Relaxed structures: Na2MoO4

A uniaxial stress strained Na2MoO4 along [001]. Positive strain is tensile. The atoms and the rest of the lattice relaxed, so that the only stress is the imposed one.

Na2MoO4 (Fd-3m), relaxed in PBEsol+U (VASP):
{"group": "Fd-3m", "origin": 2, "cell": {"a": 9.077}, "sites": [["Mo", "8b", 0.125, 0.125, 0.625], ["Na", "16c", 0, 0, 0], ["O", "32e", 0.0123, 0.0123, 0.7377]]}

Na2MoO4 (Fd-3m), relaxed in LAK (VASP):
{"group": "Fd-3m", "origin": 2, "cell": {"a": 9.03}, "sites": [["Mo", "8b", 0.125, 0.125, 0.625], ["Na", "16c", 0, 0, 0], ["O", "32e", 0.0111, 0.0111, 0.7389]]}

Na2MoO4 (Fd-3m), -1% uniaxial strain along [001], relaxed in r2SCAN (our DFT code):
{"group": "I4_1/amd", "origin": 2, "cell": {"a": 6.427, "c": 8.977}, "sites": [["Mo", "4a", 0, 0.25, 0.875], ["Na", "8d", 0, 0, 0.5], ["O", "16h", 0, 0.0241, 0.7616]]}

Na2MoO4 (Fd-3m), -1% uniaxial strain along [001], relaxed in PBEsol (our DFT code):
{"group": "I4_1/amd", "origin": 2, "cell": {"a": 6.441, "c": 8.996}, "sites": [["Mo", "4a", 0, 0.25, 0.875], ["Na", "8d", 0, 0, 0.5], ["O", "16h", 0, 0.0245, 0.7617]]}

Na2MoO4 (Fd-3m), -1% uniaxial strain along [001], relaxed in LAK (VASP):
{"group": "I4_1/amd", "origin": 2, "cell": {"a": 6.4, "c": 8.941}, "sites": [["Mo", "4a", 0, 0.25, 0.875], ["Na", "8d", 0, 0, 0.5], ["O", "16h", 0, 0.0222, 0.7607]]}

Na2MoO4 (Fd-3m), -0.5% uniaxial strain along [001], relaxed in r2SCAN (our DFT code):
{"group": "I4_1/amd", "origin": 2, "cell": {"a": 6.419, "c": 9.022}, "sites": [["Mo", "4a", 0, 0.25, 0.875], ["Na", "8d", 0, 0, 0.5], ["O", "16h", 0, 0.0241, 0.7618]]}

Na2MoO4 (Fd-3m), -0.5% uniaxial strain along [001], relaxed in PBEsol (our DFT code):
{"group": "I4_1/amd", "origin": 2, "cell": {"a": 6.433, "c": 9.041}, "sites": [["Mo", "4a", 0, 0.25, 0.875], ["Na", "8d", 0, 0, 0.5], ["O", "16h", 0, 0.0245, 0.762]]}

Na2MoO4 (Fd-3m), -0.5% uniaxial strain along [001], relaxed in LAK (VASP):
{"group": "I4_1/amd", "origin": 2, "cell": {"a": 6.392, "c": 8.986}, "sites": [["Mo", "4a", 0, 0.25, 0.875], ["Na", "8d", 0, 0, 0.5], ["O", "16h", 0, 0.0222, 0.7609]]}

Na2MoO4 (Fd-3m), +0.5% uniaxial strain along [001], relaxed in r2SCAN (our DFT code):
{"group": "I4_1/amd", "origin": 2, "cell": {"a": 6.404, "c": 9.113}, "sites": [["Mo", "4a", 0, 0.25, 0.875], ["Na", "8d", 0, 0, 0.5], ["O", "16h", 0, 0.0241, 0.7623]]}

Na2MoO4 (Fd-3m), +0.5% uniaxial strain along [001], relaxed in PBEsol (our DFT code):
{"group": "I4_1/amd", "origin": 2, "cell": {"a": 6.418, "c": 9.132}, "sites": [["Mo", "4a", 0, 0.25, 0.875], ["Na", "8d", 0, 0, 0.5], ["O", "16h", 0, 0.0245, 0.7625]]}

Na2MoO4 (Fd-3m), +0.5% uniaxial strain along [001], relaxed in LAK (VASP):
{"group": "I4_1/amd", "origin": 2, "cell": {"a": 6.377, "c": 9.077}, "sites": [["Mo", "4a", 0, 0.25, 0.875], ["Na", "8d", 0, 0, 0.5], ["O", "16h", 0, 0.0222, 0.7613]]}

Na2MoO4 (Fd-3m), +1% uniaxial strain along [001], relaxed in r2SCAN (our DFT code):
{"group": "I4_1/amd", "origin": 2, "cell": {"a": 6.397, "c": 9.158}, "sites": [["Mo", "4a", 0, 0.25, 0.875], ["Na", "8d", 0, 0, 0.5], ["O", "16h", 0, 0.0241, 0.7626]]}

Na2MoO4 (Fd-3m), +1% uniaxial strain along [001], relaxed in PBEsol (our DFT code):
{"group": "I4_1/amd", "origin": 2, "cell": {"a": 6.41, "c": 9.177}, "sites": [["Mo", "4a", 0, 0.25, 0.875], ["Na", "8d", 0, 0, 0.5], ["O", "16h", 0, 0.0244, 0.7628]]}

Na2MoO4 (Fd-3m), +1% uniaxial strain along [001], relaxed in PBEsol+U (VASP):
{"group": "I4_1/amd", "origin": 2, "cell": {"a": 6.404, "c": 9.165}, "sites": [["Mo", "4a", 0, 0.25, 0.875], ["Na", "8d", 0, 0, 0.5], ["O", "16h", 0, 0.0246, 0.7629]]}

Na2MoO4 (Fd-3m), +1% uniaxial strain along [001], relaxed in LAK (VASP):
{"group": "I4_1/amd", "origin": 2, "cell": {"a": 6.37, "c": 9.122}, "sites": [["Mo", "4a", 0, 0.25, 0.875], ["Na", "8d", 0, 0, 0.5], ["O", "16h", 0, 0.0223, 0.7616]]}

Na2MoO4 (Fd-3m), +1% uniaxial strain along [001], other dimensions held, relaxed in r2SCAN (our DFT code):
{"group": "I4_1/amd", "origin": 2, "cell": {"a": 6.412, "c": 9.158}, "sites": [["Mo", "4a", 0, 0.25, 0.875], ["Na", "8d", 0, 0, 0.5], ["O", "16h", 0, 0.0245, 0.7627]]}

Na2MoO4 (Fd-3m), +1% uniaxial strain along [001], other dimensions held, relaxed in PBEsol (our DFT code):
{"group": "I4_1/amd", "origin": 2, "cell": {"a": 6.425, "c": 9.177}, "sites": [["Mo", "4a", 0, 0.25, 0.875], ["Na", "8d", 0, 0, 0.5], ["O", "16h", 0, 0.0248, 0.7629]]}

Na2MoO4 (Fd-3m), +1% uniaxial strain along [001], other dimensions held, relaxed in LAK (VASP):
{"group": "I4_1/amd", "origin": 2, "cell": {"a": 6.386, "c": 9.122}, "sites": [["Mo", "4a", 0, 0.25, 0.875], ["Na", "8d", 0, 0, 0.5], ["O", "16h", 0, 0.0226, 0.7617]]}
